Relaxed structures: CsGaP

One point defect at a time was put into CsGaP: Cs vacancy; H interstitial. The perfect cell has 30 atoms. Its lattice was held, and the atoms relaxed.

CsGaP (Immm), relaxed in PBEsol:
{"group": "Immm", "cell": {"a": 3.835, "b": 9.421, "c": 10.489}, "sites": [["Cs", "4i", 0, 0, 0.1971], ["Ga", "4g", 0, 0.369, 0], ["P", "4h", 0, 0.265, 0.5]]}

A neutral Cs vacancy in CsGaP (Immm), 30-atom cell, relaxed in r2SCAN:
{"group": "Imm2", "cell": {"a": 9.637, "b": 19.232, "c": 10.715}, "sites": [["Cs", "2a", 0, 0, 0.8217], ["Cs", "4d", 0, 0.1805, 0.1949], ["Cs", "4d", 0, 0.2009, 0.8033], ["Cs", "4d", 0, 0.3959, 0.1966], ["Cs", "4d", 0, 0.4009, 0.8053], ["Ga", "4c", 0.1296, 0.5, 0.5011], ["Ga", "8e", 0.129, 0.2984, 0.4956], ["Ga", "8e", 0.1297, 0.0983, 0.5042], ["P", "4c", 0.2374, 0.5, 0.0108], ["P", "8e", 0.2408, 0.3008, 0.9996], ["P", "8e", 0.2459, 0.1008, 0.99]]}

A neutral Cs vacancy in CsGaP (Immm), 30-atom cell, relaxed in PBEsol:
{"group": "Imm2", "cell": {"a": 9.421, "b": 19.173, "c": 10.489}, "sites": [["Cs", "2a", 0, 0, 0.819], ["Cs", "4d", 0, 0.1831, 0.196], ["Cs", "4d", 0, 0.2012, 0.8011], ["Cs", "4d", 0, 0.3966, 0.1988], ["Cs", "4d", 0, 0.4009, 0.8036], ["Ga", "4c", 0.1321, 0.5, 0.5031], ["Ga", "8e", 0.1313, 0.2984, 0.4953], ["Ga", "8e", 0.1321, 0.0983, 0.504], ["P", "4c", 0.2312, 0.5, 0.0109], ["P", "8e", 0.2348, 0.3009, 0.0001], ["P", "8e", 0.2399, 0.1009, 0.9898]]}

A neutral H interstitial in CsGaP (Immm), 30-atom cell, relaxed in r2SCAN:
31
Lattice="0 9.6371 0 0 0 -10.7151 -9.6162 4.8186 5.3575" pbc="T T T"
Cs -0.03 9.63 -8.554
Cs -1.91 4.833 -7.438
Ga -1.929 1.252 -5.358
P -3.838 2.541 -5.357
P -0.003 2.513 -5.358
H -7.693 6.051 -5.358
P -3.813 7.11 -5.358
P -7.693 7.488 -5.358
Ga -1.907 8.426 -5.358
Ga -5.586 8.498 -5.357
Ga -5.762 10.941 -5.357
P -7.693 12.18 -5.358
Cs -1.91 4.832 -3.277
Cs -5.74 4.811 -3.197
Cs -0.03 9.63 -2.161
Cs -7.693 9.674 -2.065
Cs -3.86 9.651 -2.08
P -1.957 2.291 0
Ga -3.862 3.607 0
Ga -0.184 3.679 0
Ga -7.693 6.069 0
Ga -3.841 6.071 0
Ga -0.008 6.123 0
P -5.767 7.332 0
P -1.932 7.359 0
P -9.614 11.973 0
P -5.772 11.973 0
Ga -7.693 13.245 0
Cs -7.693 9.674 2.065
Cs -3.86 9.651 2.08
Cs -5.74 4.811 3.197

A neutral H interstitial in CsGaP (Immm), 30-atom cell, relaxed in PBEsol:
31
Lattice="0 9.4206 0 0 0 -10.4887 -9.5864 4.7103 5.2444" pbc="T T T"
Cs -0.031 9.424 -8.356
Cs -1.906 4.726 -7.303
Ga -1.93 1.247 -5.244
P -3.83 2.539 -5.244
P -0.005 2.506 -5.244
H -7.669 5.815 -5.245
P -3.8 6.895 -5.244
P 0.001 6.949 -5.244
P -7.669 7.271 -5.244
Ga -1.908 8.218 -5.244
Ga -5.572 8.287 -5.244
Ga -5.751 10.718 -5.244
P -7.669 11.973 -5.244
Cs -1.906 4.726 -3.186
Cs -5.721 4.714 -3.112
Cs -3.846 9.436 -2.059
Cs -0.031 9.424 -2.133
Cs -7.669 9.457 -2.043
P -1.952 2.184 0
Ga -3.843 3.507 0
Ga -0.18 3.576 0
Ga -7.669 5.958 0
Ga -3.822 5.958 0
Ga -0.001 6.008 0
P -5.747 7.216 0
P -1.922 7.25 0
P -5.752 11.659 0
Ga -7.669 12.926 0
Cs -7.669 9.457 2.043
Cs -3.846 9.436 2.059
Cs -5.721 4.714 3.112
